Crystal record: NaSnCl3 (Cmc21)

NaSnCl3 was built from NaSnBr3 (Cmc21) by replacing Br by Cl.

Structure relaxed by r2SCAN+rVV10 in our DFT code. Also run on that structure: the hybrid HSE06 (our DFT code) and MGGAC (VASP). Relaxed separately: rVV10 (our DFT code).

Computing times, on virtual CPUs of a shared AMD EPYC server
Method | k-points | One run
r2SCAN+rVV10 (our DFT code) | 6×3×6 | 85 s on 1 CPU
rVV10 (our DFT code) | 6×3×6 | 44 s on 1 CPU
MGGAC (VASP) | 6×3×6 | not given
r2SCAN (GPAW) | 6×3×6 | not given
M08-HX (VASP) | 3×2×3 | not given
HSE06 (our DFT code) | 3×2×3 | 43 s on 1 CPU
One run is the wall time to compute the 10-atom cell from scratch, at fixed geometry with those k-points, plus any analysis of its bands, orbitals and charges, which differs between methods.

MGGAC is a meta-GGA whose exchange comes from a model hole and depends on the kinetic energy density alone.

The crystal is orthorhombic, Cmc21 (No. 36), with a = 4.136 Å, b = 19.060 Å, c = 6.939 Å. Its sites are Na 4a (0, 0.1577, 0.998); Cl 4a (0, 0.0724, 0.662), 4a (0, 0.2477, 0.343), 4a (0, 0.5857, 0.165); Sn 4a (0, 0.6445, 0.497). Na has 6 Cl at 2.74 to 2.95 Å; Sn has 6 Cl at 2.56 to 3.16 Å.

Property | Method and value
Band gap (eV) | r2SCAN+rVV10 gives 2.88, HSE06 gives 3.42, rVV10 gives 2.54, MGGAC gives 3.06
Formation energy (eV/atom) | r2SCAN+rVV10 gives −1.509, rVV10 gives −1.496
Volume per atom (Å³) | r2SCAN+rVV10 gives 27.35, rVV10 gives 27.78
Harmonic-mean electron mass (m_e) | r2SCAN+rVV10 gives 0.747, rVV10 gives 0.765, MGGAC gives 0.805
Harmonic-mean hole mass (m_e) | r2SCAN+rVV10 gives 1.52, MGGAC gives 1.68
Highest TO phonon at Γ (cm⁻¹) | r2SCAN+rVV10 gives 255, rVV10 gives 237

In r2SCAN+rVV10 the gap is indirect; the valence edge is mainly Cl p and Sn s; the conduction edge is mainly Sn p. M08-HX typically makes a semiconductor's gap 2.1 eV too wide. The hybrid M08-HX in the program VASP disagrees on the band gap, giving 5.37 eV.

At 0 K, r2SCAN+rVV10 finds no imaginary vibration at the zone centre, though rVV10 finds it unstable against strain.